Relaxed structures: Pb2CuHgO4

In Pb2CuHgO4, every Cu atom was replaced by Fe or Co. Each began in the structure of Pb2CuHgO4, and the atoms and the lattice relaxed within its symmetry.

Pb2CoHgO4 (P4/mmm), spin-polarized, unstable to distortion according to a learned potential, relaxed in PBEsol:
{"group": "P4/mmm", "cell": {"a": 3.702, "c": 9.444}, "sites": [["Co", "1b", 0, 0, 0.5], ["Hg", "1a", 0, 0, 0], ["O", "2e", 0, 0.5, 0.5], ["O", "2g", 0, 0, 0.301], ["Pb", "2h", 0.5, 0.5, 0.3026]]}
